Relaxed structures: Ag

Films of Ag with (111) faces were cut to different thicknesses. Each has the bulk's composition, and bare surfaces. The in-plane lattice was held at the bulk's, and all atoms relaxed.

The (111) surface of Ag (Fm-3m), 4.7 Å film, relaxed in PBEsol (VASP):
2
Lattice="2.8645 0 0 -1.4323 2.4808 0 0 0 15.3387" pbc="T T F"
Ag 0 1.654 6.517
Ag 1.432 0.827 8.821

The (111) surface of Ag (Fm-3m), 7.0 Å film, relaxed in PBEsol (VASP):
3
Lattice="2.8645 0 0 -1.4323 2.4808 0 0 0 17.6774" pbc="T T F"
Ag 0 1.654 6.516
Ag 1.432 0.827 8.839
Ag 0 0 11.162

The (111) surface of Ag (Fm-3m), 9.4 Å film, relaxed in PBEsol (VASP):
4
Lattice="2.8645 0 0 -1.4323 2.4808 0 0 0 20.0161" pbc="T T F"
Ag 0 1.654 6.523
Ag 1.432 0.827 8.84
Ag 0 0 11.176
Ag 0 1.654 13.493

The (111) surface of Ag (Fm-3m), 11.7 Å film, relaxed in PBEsol (VASP):
5
Lattice="2.8645 0 0 -1.4323 2.4808 0 0 0 22.3548" pbc="T T F"
Ag 0 1.654 6.489
Ag 1.432 0.827 8.831
Ag 0 0 11.177
Ag 0 1.654 13.524
Ag 1.432 0.827 15.865
